Relaxed structures: ScZrIrAg

Films of ScZrIrAg with (110) faces were cut to different thicknesses. Each has the bulk's composition, and bare surfaces. The in-plane lattice was held at the bulk's, and all atoms relaxed.

ScZrIrAg (F-43m), relaxed in PBEsol:
{"group": "F-43m", "cell": {"a": 6.599}, "sites": [["Ag", "4d", 0.25, 0.25, 0.75], ["Ir", "4c", 0.25, 0.25, 0.25], ["Sc", "4a", 0, 0, 0], ["Zr", "4b", 0, 0, 0.5]]}

ScZrIrAg (F-43m), relaxed in r2SCAN+SOC:
{"group": "F-43m", "cell": {"a": 6.656}, "sites": [["Ag", "4d", 0.25, 0.25, 0.75], ["Ir", "4c", 0.25, 0.25, 0.25], ["Sc", "4a", 0, 0, 0], ["Zr", "4b", 0, 0, 0.5]]}

The (110) surface of ScZrIrAg (F-43m), 4.7 Å film, relaxed in r2SCAN:
8
Lattice="6.6567 0 0 0 4.707 0 0 0 15.333" pbc="T T F"
Ag 1.616 0 6.43
Sc 3.412 2.354 6.419
Zr 6.557 2.354 6.526
Ir 5.056 0 6.966
Ir 1.728 2.354 8.368
Zr 3.229 0 8.807
Sc 0.084 0 8.914
Ag 4.945 2.354 8.903

The (110) surface of ScZrIrAg (F-43m), 4.7 Å film, relaxed in PBEsol:
8
Lattice="6.5986 0 0 0 4.6659 0 0 0 15.333" pbc="T T F"
Sc 3.379 2.333 6.417
Ag 1.601 0 6.465
Zr 6.502 2.333 6.528
Ir 5.014 0 6.956
Ir 1.715 2.333 8.377
Zr 3.202 0 8.805
Sc 0.08 0 8.916
Ag 4.9 2.333 8.868

The (110) surface of ScZrIrAg (F-43m), 4.7 Å film, relaxed in r2SCAN+SOC:
8
Lattice="6.6556 0 0 0 4.7062 0 0 0 15.333" pbc="T T F"
Ag 1.615 0 6.432
Sc 3.414 2.353 6.419
Zr 6.555 2.353 6.526
Ir 5.055 0 6.964
Ir 1.727 2.353 8.369
Zr 3.227 0 8.807
Sc 0.087 0 8.914
Ag 4.943 2.353 8.901

The (110) surface of ScZrIrAg (F-43m), 7.0 Å film, relaxed in r2SCAN:
12
Lattice="6.6567 0 0 0 4.707 0 0 0 17.666" pbc="T T F"
Sc 3.437 2.354 6.379
Ag 1.666 0 6.452
Zr 6.609 2.354 6.552
Ir 5.02 0 6.788
Zr 3.276 0 8.833
Sc 6.651 0 8.833
Ir 1.643 2.354 8.833
Ag 4.89 2.354 8.833
Ir 5.02 0 10.879
Zr 6.609 2.354 11.114
Ag 1.666 0 11.214
Sc 3.437 2.354 11.287

The (110) surface of ScZrIrAg (F-43m), 7.0 Å film, relaxed in PBEsol:
12
Lattice="6.5986 0 0 0 4.6659 0 0 0 17.666" pbc="T T F"
Sc 3.403 2.333 6.397
Ag 1.65 0 6.475
Zr 6.552 2.333 6.571
Ir 4.977 0 6.795
Zr 3.245 0 8.833
Sc 6.597 0 8.833
Ir 1.636 2.333 8.833
Ag 4.849 2.333 8.833
Ir 4.977 0 10.871
Zr 6.552 2.333 11.095
Ag 1.65 0 11.191
Sc 3.403 2.333 11.269

The (110) surface of ScZrIrAg (F-43m), 7.0 Å film, relaxed in r2SCAN+SOC:
12
Lattice="6.6556 0 0 0 4.7062 0 0 0 17.666" pbc="T T F"
Ag 1.669 0 6.448
Sc 3.437 2.353 6.376
Zr 6.609 2.353 6.555
Ir 5.019 0 6.784
Zr 3.277 0 8.833
Sc 6.65 0 8.833
Ir 1.64 2.353 8.833
Ag 4.883 2.353 8.833
Ir 5.019 0 10.882
Zr 6.609 2.353 11.111
Ag 1.669 0 11.218
Sc 3.437 2.353 11.29

The (110) surface of ScZrIrAg (F-43m), 9.3 Å film, relaxed in r2SCAN:
16
Lattice="6.6567 0 0 0 4.707 0 0 0 19.9991" pbc="T T F"
Sc 3.417 2.354 6.401
Ag 1.655 0 6.461
Zr 6.606 2.354 6.515
Ir 5.029 0 6.815
Ir 1.677 2.354 8.708
Zr 3.3 0 8.812
Sc 6.655 0 8.83
Ag 4.945 2.354 8.825
Ag 1.617 0 11.174
Sc 3.326 2.354 11.169
Zr 6.628 2.354 11.187
Ir 5.005 0 11.291
Ir 1.701 2.354 13.184
Zr 3.277 0 13.484
Ag 4.983 2.354 13.538
Sc 0.088 0 13.598

The (110) surface of ScZrIrAg (F-43m), 9.3 Å film, relaxed in PBEsol:
16
Lattice="6.5986 0 0 0 4.6659 0 0 0 19.9991" pbc="T T F"
Sc 3.384 2.333 6.421
Ag 1.641 0 6.505
Zr 6.547 2.333 6.535
Ir 4.985 0 6.829
Ir 1.663 2.333 8.718
Sc 0 0 8.842
Zr 3.27 0 8.829
Ag 4.903 2.333 8.824
Ag 1.604 0 11.175
Sc 3.3 2.333 11.157
Zr 6.57 2.333 11.17
Ir 4.963 0 11.281
Ir 1.686 2.333 13.17
Zr 3.248 0 13.464
Ag 4.94 2.333 13.494
Sc 0.085 0 13.578

The (110) surface of ScZrIrAg (F-43m), 9.3 Å film, relaxed in r2SCAN+SOC:
16
Lattice="6.6556 0 0 0 4.7062 0 0 0 19.9991" pbc="T T F"
Sc 3.418 2.353 6.396
Ag 1.656 0 6.463
Zr 6.604 2.353 6.511
Ir 5.029 0 6.812
Ir 1.675 2.353 8.708
Zr 3.3 0 8.814
Sc 6.654 0 8.832
Ag 4.943 2.353 8.819
Ag 1.615 0 11.18
Sc 3.326 2.353 11.167
Zr 6.628 2.353 11.185
Ir 5.003 0 11.291
Ir 1.701 2.353 13.187
Zr 3.276 0 13.488
Ag 4.984 2.353 13.537
Sc 0.09 0 13.603
